Relaxed structures: MgCdZn8Se10

In MgCdZn8Se10, every Zn atom was replaced by Ca, Sn or Hg. Each began in the structure of MgCdZn8Se10, and the atoms and the lattice relaxed within its symmetry.

MgCdCa8Se10 (P3m1), relaxed in PBEsol (VASP):
{"group": "P3m1", "cell": {"a": 4.904, "c": 28.83}, "sites": [["Ca", "1a", 0, 0, 0.189], ["Ca", "1a", 0, 0, 0.3846], ["Ca", "1a", 0, 0, 0.5863], ["Ca", "1a", 0, 0, 0.7885], ["Ca", "1a", 0, 0, 0.9907], ["Ca", "1b", "1/3", "2/3", 0.4845], ["Ca", "1b", "1/3", "2/3", 0.6873], ["Ca", "1b", "1/3", "2/3", 0.8899], ["Cd", "1b", "1/3", "2/3", 0.091], ["Mg", "1b", "1/3", "2/3", 0.2871], ["Se", "1a", 0, 0, 0.09], ["Se", "1a", 0, 0, 0.287], ["Se", "1a", 0, 0, 0.4854], ["Se", "1a", 0, 0, 0.6874], ["Se", "1a", 0, 0, 0.8896], ["Se", "1b", "1/3", "2/3", 0.191], ["Se", "1b", "1/3", "2/3", 0.3824], ["Se", "1b", "1/3", "2/3", 0.586], ["Se", "1b", "1/3", "2/3", 0.7886], ["Se", "1b", "1/3", "2/3", 0.9917]]}

MgCdSn8Se10 (P3m1), unstable to distortion according to a learned potential, relaxed in PBEsol (VASP):
{"group": "P3m1", "cell": {"a": 4.965, "c": 29.4}, "sites": [["Cd", "1b", "1/3", "2/3", 0.0921], ["Mg", "1b", "1/3", "2/3", 0.285], ["Se", "1a", 0, 0, 0.0907], ["Se", "1a", 0, 0, 0.2851], ["Se", "1a", 0, 0, 0.4845], ["Se", "1a", 0, 0, 0.6876], ["Se", "1a", 0, 0, 0.8906], ["Se", "1b", "1/3", "2/3", 0.1904], ["Se", "1b", "1/3", "2/3", 0.3768], ["Se", "1b", "1/3", "2/3", 0.585], ["Se", "1b", "1/3", "2/3", 0.7897], ["Se", "1b", "1/3", "2/3", 0.9964], ["Sn", "1a", 0, 0, 0.1888], ["Sn", "1a", 0, 0, 0.3816], ["Sn", "1a", 0, 0, 0.5856], ["Sn", "1a", 0, 0, 0.79], ["Sn", "1a", 0, 0, 0.9938], ["Sn", "1b", "1/3", "2/3", 0.4855], ["Sn", "1b", "1/3", "2/3", 0.6881], ["Sn", "1b", "1/3", "2/3", 0.8906]]}

MgCdHg8Se10 (P3m1), relaxed in PBEsol (VASP):
{"group": "P3m1", "cell": {"a": 4.335, "c": 35.279}, "sites": [["Cd", "1b", "1/3", "2/3", 0.078], ["Hg", "1a", 0, 0, 0.1774], ["Hg", "1a", 0, 0, 0.3716], ["Hg", "1a", 0, 0, 0.5739], ["Hg", "1a", 0, 0, 0.7759], ["Hg", "1a", 0, 0, 0.9777], ["Hg", "1b", "1/3", "2/3", 0.473], ["Hg", "1b", "1/3", "2/3", 0.6749], ["Hg", "1b", "1/3", "2/3", 0.8768], ["Mg", "1b", "1/3", "2/3", 0.276], ["Se", "1a", 0, 0, 0.1019], ["Se", "1a", 0, 0, 0.2961], ["Se", "1a", 0, 0, 0.4985], ["Se", "1a", 0, 0, 0.7003], ["Se", "1a", 0, 0, 0.9021], ["Se", "1b", "1/3", "2/3", 0.0028], ["Se", "1b", "1/3", "2/3", 0.2027], ["Se", "1b", "1/3", "2/3", 0.3976], ["Se", "1b", "1/3", "2/3", 0.5994], ["Se", "1b", "1/3", "2/3", 0.8012]]}

MgCdSn8Se10 (P3m1), held on the lattice of MgCdZn8Se10, relaxed in r2SCAN (VASP):
{"group": "P3m1", "cell": {"a": 4.047, "c": 33.374}, "sites": [["Cd", "1b", "1/3", "2/3", 0.1147], ["Mg", "1b", "1/3", "2/3", 0.2859], ["Se", "1a", 0, 0, 0.0822], ["Se", "1a", 0, 0, 0.2603], ["Se", "1a", 0, 0, 0.4876], ["Se", "1a", 0, 0, 0.7062], ["Se", "1a", 0, 0, 0.9262], ["Se", "1b", "1/3", "2/3", 0.0231], ["Se", "1b", "1/3", "2/3", 0.2044], ["Se", "1b", "1/3", "2/3", 0.3822], ["Se", "1b", "1/3", "2/3", 0.5976], ["Se", "1b", "1/3", "2/3", 0.8135], ["Sn", "1a", 0, 0, 0.1712], ["Sn", "1a", 0, 0, 0.3416], ["Sn", "1a", 0, 0, 0.5635], ["Sn", "1a", 0, 0, 0.7809], ["Sn", "1a", 0, 0, 0.9997], ["Sn", "1b", "1/3", "2/3", 0.4556], ["Sn", "1b", "1/3", "2/3", 0.6725], ["Sn", "1b", "1/3", "2/3", 0.889]]}

MgCdSn8Se10 (P3m1), held on the lattice of MgCdZn8Se10, relaxed in PBEsol (VASP):
{"group": "P3m1", "cell": {"a": 4.027, "c": 33.224}, "sites": [["Cd", "1b", "1/3", "2/3", 0.1161], ["Mg", "1b", "1/3", "2/3", 0.2873], ["Se", "1a", 0, 0, 0.0825], ["Se", "1a", 0, 0, 0.2596], ["Se", "1a", 0, 0, 0.488], ["Se", "1a", 0, 0, 0.7055], ["Se", "1a", 0, 0, 0.9246], ["Se", "1b", "1/3", "2/3", 0.0258], ["Se", "1b", "1/3", "2/3", 0.2058], ["Se", "1b", "1/3", "2/3", 0.3815], ["Se", "1b", "1/3", "2/3", 0.5975], ["Se", "1b", "1/3", "2/3", 0.8131], ["Sn", "1a", 0, 0, 0.1708], ["Sn", "1a", 0, 0, 0.3413], ["Sn", "1a", 0, 0, 0.5635], ["Sn", "1a", 0, 0, 0.7803], ["Sn", "1a", 0, 0, 0.9987], ["Sn", "1b", "1/3", "2/3", 0.4552], ["Sn", "1b", "1/3", "2/3", 0.6722], ["Sn", "1b", "1/3", "2/3", 0.8883]]}
